Computed properties of Al4Se3SCl4 (P1)

This crystal was modelled from AlSCl (C2/m) by replacing 75% of the S by Se in an ordered pattern.

How was it computed?
We optimised the atoms and lattice with plane-wave HSE06+D3 in VASP. For comparison we relaxed it with r2SCAN+D3(BJ) (our DFT code) and the machine-learned potential MACE-MPA-0+D3(BJ).

Computing times, on virtual CPUs of a shared AMD EPYC server
Method | k-points | One run
HSE06+D3 (VASP) | 2×2×2 | not given
r2SCAN+D3(BJ) (our DFT code) | 4×4×4 | 2.1 min on 1 CPU
revTPSS (VASP) | 4×4×4 | not given
rMS-RPBEl (VASP) | 4×4×4 | not given
MACE-MPA-0+D3(BJ) | n/a | under 1 s on 1 CPU
One run is the wall time to compute the 12-atom cell from scratch, at fixed geometry with those k-points, plus any analysis of its bands, orbitals and charges, which differs between methods. Semilocal runs correct the energies, forces and stresses of HSE06+D3 (VASP) for a coarse k-mesh, and a single run's time leaves them out.

The formation energy's elemental references include the S8 molecule. HSE06+D3 (VASP): In tests on layered crystals, this functional mostly had a layer's own lattice within 1%, but put the layers 2 to 3% too far apart. The HSE06+D3 k-mesh is coarse, which can put its gap about 0.05 eV off.

Where are the atoms?
The crystal is triclinic (P1). Its primitive cell in POSCAR format:
Al4Se3SCl4
1.0
-4.3506 1.8704 -5.9604
-7.1434 -1.8804 0.1815
0.0058 7.5008 0.0024
Al Se S Cl
4 3 1 4
Direct
0.9494 0.6966 0.9396
0.9498 0.6971 0.4345
0.0552 0.2981 0.5605
0.0508 0.3052 0.0635
0.8037 0.4637 0.9136
0.8038 0.4645 0.4161
0.1989 0.5334 0.5841
0.1709 0.5422 0.093
0.7179 0.0494 0.0842
0.7161 0.0495 0.5828
0.2895 0.9455 0.4125
0.2941 0.955 0.9157

What does the calculation predict?
Band gap (eV): HSE06+D3 gives 4.58, r2SCAN+D3(BJ) gives 3.94
Formation energy (eV/atom): r2SCAN+D3(BJ) gives −1.407, MACE-MPA-0+D3(BJ) gives −1.290
Volume per atom (Å³): HSE06+D3 gives 27.11, r2SCAN+D3(BJ) gives 25.58, MACE-MPA-0+D3(BJ) gives 26.09
Bulk modulus (GPa): MACE-MPA-0+D3(BJ) gives 19

In HSE06+D3 the gap is indirect; the conduction edge is mainly Al s and Al p.

What is known of its stability?
At 0 K, HSE06+D3 finds no imaginary vibration at the zone centre.